Relaxed structures: Ca3PdGa3Sn2

In Ca3PdGa3Sn2, a fraction x of the Pd atoms was replaced by Cu. Every composition used one cell of 18 atoms with 2 of these sites, and the atoms and the lattice relaxed.

Ca3PdGa3Sn2 (P-62m), relaxed in r2SCAN (VASP):
{"group": "P-62m", "cell": {"a": 7.259, "c": 4.492}, "sites": [["Ca", "3f", 0, 0.5946, 0], ["Ga", "3g", 0, 0.2228, 0.5], ["Pd", "1a", 0, 0, 0], ["Sn", "2d", "1/3", "2/3", 0.5]]}

Ca6CuPdGa6Sn4 (P-62m), relaxed in PBEsol (GPAW):
{"group": "P-62m", "cell": {"a": 7.193, "c": 8.896}, "sites": [["Ca", "3f", 0, 0.4034, 0], ["Ca", "3g", 0, 0.4048, 0.5], ["Cu", "1a", 0, 0, 0], ["Ga", "6i", 0, 0.7763, 0.2492], ["Pd", "1b", 0, 0, 0.5], ["Sn", "4h", "1/3", "2/3", 0.2493]]}

Ca3CuGa3Sn2 (P-62m), relaxed in r2SCAN (VASP):
{"group": "P-62m", "cell": {"a": 7.261, "c": 4.465}, "sites": [["Ca", "3f", 0, 0.4012, 0], ["Cu", "1a", 0, 0, 0], ["Ga", "3g", 0, 0.7765, 0.5], ["Sn", "2d", "1/3", "2/3", 0.5]]}

Ca3CuGa3Sn2 (P-62m), relaxed in PBEsol (GPAW):
{"group": "P-62m", "cell": {"a": 7.202, "c": 4.426}, "sites": [["Ca", "3f", 0, 0.4017, 0], ["Cu", "1a", 0, 0, 0], ["Ga", "3g", 0, 0.7751, 0.5], ["Sn", "2d", "1/3", "2/3", 0.5]]}
